Relaxed structures: TiMoN2

A uniaxial stress strained TiMoN2 along [0001]. Positive strain is tensile. The atoms and the rest of the lattice relaxed, so that the only stress is the imposed one.

TiMoN2 (P-6m2), unstable to distortion according to a learned potential, relaxed in PBE (VASP):
{"group": "P-6m2", "cell": {"a": 2.882, "c": 11.051}, "sites": [["Mo", "2g", 0, 0, 0.3712], ["N", "1e", "2/3", "1/3", 0], ["N", "1f", "2/3", "1/3", 0.5], ["N", "2h", "1/3", "2/3", 0.2416], ["Ti", "2g", 0, 0, 0.1215]]}

TiMoN2 (P-6m2), +0.5% uniaxial strain along [0001], relaxed in PBE (VASP):
{"group": "P-6m2", "cell": {"a": 2.878, "c": 11.107}, "sites": [["Mo", "2g", 0, 0, 0.3712], ["N", "1e", "2/3", "1/3", 0], ["N", "1f", "2/3", "1/3", 0.5], ["N", "2h", "1/3", "2/3", 0.2418], ["Ti", "2g", 0, 0, 0.1216]]}

TiMoN2 (P-6m2), +1% uniaxial strain along [0001], relaxed in PBE (VASP):
{"group": "P-6m2", "cell": {"a": 2.874, "c": 11.162}, "sites": [["Mo", "2g", 0, 0, 0.3712], ["N", "1e", "2/3", "1/3", 0], ["N", "1f", "2/3", "1/3", 0.5], ["N", "2h", "1/3", "2/3", 0.2419], ["Ti", "2g", 0, 0, 0.1216]]}

TiMoN2 (P-6m2), +1.5% uniaxial strain along [0001], relaxed in PBE (VASP):
{"group": "P-6m2", "cell": {"a": 2.871, "c": 11.217}, "sites": [["Mo", "2g", 0, 0, 0.3712], ["N", "1e", "2/3", "1/3", 0], ["N", "1f", "2/3", "1/3", 0.5], ["N", "2h", "1/3", "2/3", 0.2421], ["Ti", "2g", 0, 0, 0.1216]]}

TiMoN2 (P-6m2), +1.5% uniaxial strain along [0001], other dimensions held, relaxed in PBE (VASP):
{"group": "P-6m2", "cell": {"a": 2.882, "c": 11.217}, "sites": [["Mo", "2g", 0, 0, 0.3713], ["N", "1e", "2/3", "1/3", 0], ["N", "1f", "2/3", "1/3", 0.5], ["N", "2h", "1/3", "2/3", 0.2421], ["Ti", "2g", 0, 0, 0.1217]]}
